Relaxed structures: Mg14ZnSb

In Mg14ZnSb, every Zn atom was replaced by Al, Ag or Cd. Each began in the structure of Mg14ZnSb, and the atoms and the lattice relaxed within its symmetry.

Mg14ZnSb (P-6m2), relaxed in r2SCAN (VASP) (doubtful: the k-mesh, or the interpolation on it, may be too coarse):
{"group": "P-6m2", "cell": {"a": 6.303, "c": 10.134}, "sites": [["Mg", "2i", "2/3", "1/3", 0.2494], ["Mg", "3j", 0.5008, 0.0017, 0], ["Mg", "3k", 0.0002, 0.5001, 0.5], ["Mg", "6n", 0.1663, 0.3326, 0.243], ["Sb", "1b", 0, 0, 0.5], ["Zn", "1a", 0, 0, 0]]}

Mg14ZnSb (P-6m2), relaxed in PBEsol (VASP) (doubtful: the k-mesh, or the interpolation on it, may be too coarse):
{"group": "P-6m2", "cell": {"a": 6.309, "c": 10.127}, "sites": [["Mg", "2i", "2/3", "1/3", 0.2498], ["Mg", "3j", 0.5012, 0.0023, 0], ["Mg", "3k", 0.0004, 0.5002, 0.5], ["Mg", "6n", 0.1661, 0.3323, 0.243], ["Sb", "1b", 0, 0, 0.5], ["Zn", "1a", 0, 0, 0]]}

Mg14ZnSb (P-6m2), relaxed in optB88-vdW (SIESTA) (doubtful: the k-mesh, or the interpolation on it, may be too coarse):
{"group": "P-6m2", "cell": {"a": 6.338, "c": 10.177}, "sites": [["Mg", "2i", "2/3", "1/3", 0.2503], ["Mg", "3j", 0.5021, 0.0041, 0], ["Mg", "3k", 0.5001, 0.0002, 0.5], ["Mg", "6n", 0.167, 0.334, 0.2412], ["Sb", "1b", 0, 0, 0.5], ["Zn", "1a", 0, 0, 0]]}

Mg14AlSb (P-6m2), relaxed in r2SCAN (VASP) (doubtful: the k-mesh, or the interpolation on it, may be too coarse):
{"group": "P-6m2", "cell": {"a": 6.347, "c": 10.084}, "sites": [["Al", "1a", 0, 0, 0], ["Mg", "2i", "2/3", "1/3", 0.2485], ["Mg", "3j", 0.5005, 0.0011, 0], ["Mg", "3k", 0.5002, 0.0005, 0.5], ["Mg", "6n", 0.1675, 0.335, 0.2441], ["Sb", "1b", 0, 0, 0.5]]}

Mg14AlSb (P-6m2), relaxed in PBEsol (VASP) (doubtful: the k-mesh, or the interpolation on it, may be too coarse):
{"group": "P-6m2", "cell": {"a": 6.353, "c": 10.079}, "sites": [["Al", "1a", 0, 0, 0], ["Mg", "2i", "2/3", "1/3", 0.2488], ["Mg", "3j", 0.5008, 0.0016, 0], ["Mg", "3k", 0.5002, 0.0004, 0.5], ["Mg", "6n", 0.1675, 0.335, 0.2442], ["Sb", "1b", 0, 0, 0.5]]}

Mg14AlSb (P-6m2), relaxed in optB88-vdW (SIESTA) (doubtful: the k-mesh, or the interpolation on it, may be too coarse):
{"group": "P-6m2", "cell": {"a": 6.383, "c": 10.167}, "sites": [["Al", "1a", 0, 0, 0], ["Mg", "2i", "2/3", "1/3", 0.2491], ["Mg", "3j", 0.5011, 0.0022, 0], ["Mg", "3k", 0.5007, 0.0014, 0.5], ["Mg", "6n", 0.1688, 0.3377, 0.244], ["Sb", "1b", 0, 0, 0.5]]}

Mg14AgSb (P-6m2), relaxed in optB88-vdW (SIESTA) (doubtful: the k-mesh, or the interpolation on it, may be too coarse):
{"group": "P-6m2", "cell": {"a": 6.305, "c": 10.291}, "sites": [["Ag", "1a", 0, 0, 0], ["Mg", "2i", "2/3", "1/3", 0.2532], ["Mg", "3j", 0.5023, 0.0046, 0], ["Mg", "3k", 0.5001, 0.0001, 0.5], ["Mg", "6n", 0.1672, 0.3343, 0.2419], ["Sb", "1b", 0, 0, 0.5]]}

Mg14CdSb (P-6m2), relaxed in r2SCAN (VASP) (doubtful: the k-mesh, or the interpolation on it, may be too coarse):
{"group": "P-6m2", "cell": {"a": 6.338, "c": 10.211}, "sites": [["Cd", "1a", 0, 0, 0], ["Mg", "2i", "2/3", "1/3", 0.2497], ["Mg", "3j", 0.5002, 0.0005, 0], ["Mg", "3k", 0.5005, 0.001, 0.5], ["Mg", "6n", 0.168, 0.336, 0.2471], ["Sb", "1b", 0, 0, 0.5]]}

Mg14CdSb (P-6m2), relaxed in PBEsol (VASP) (doubtful: the k-mesh, or the interpolation on it, may be too coarse):
{"group": "P-6m2", "cell": {"a": 6.339, "c": 10.202}, "sites": [["Cd", "1a", 0, 0, 0], ["Mg", "2i", "2/3", "1/3", 0.25], ["Mg", "3j", 0.5006, 0.0013, 0], ["Mg", "3k", 0.5004, 0.0008, 0.5], ["Mg", "6n", 0.1678, 0.3356, 0.2469], ["Sb", "1b", 0, 0, 0.5]]}

Mg14CdSb (P-6m2), relaxed in optB88-vdW (SIESTA) (doubtful: the k-mesh, or the interpolation on it, may be too coarse):
{"group": "P-6m2", "cell": {"a": 6.373, "c": 10.261}, "sites": [["Cd", "1a", 0, 0, 0], ["Mg", "2i", "2/3", "1/3", 0.2505], ["Mg", "3j", 0.5012, 0.0025, 0], ["Mg", "3k", 0.5007, 0.0014, 0.5], ["Mg", "6n", 0.1691, 0.3381, 0.2456], ["Sb", "1b", 0, 0, 0.5]]}
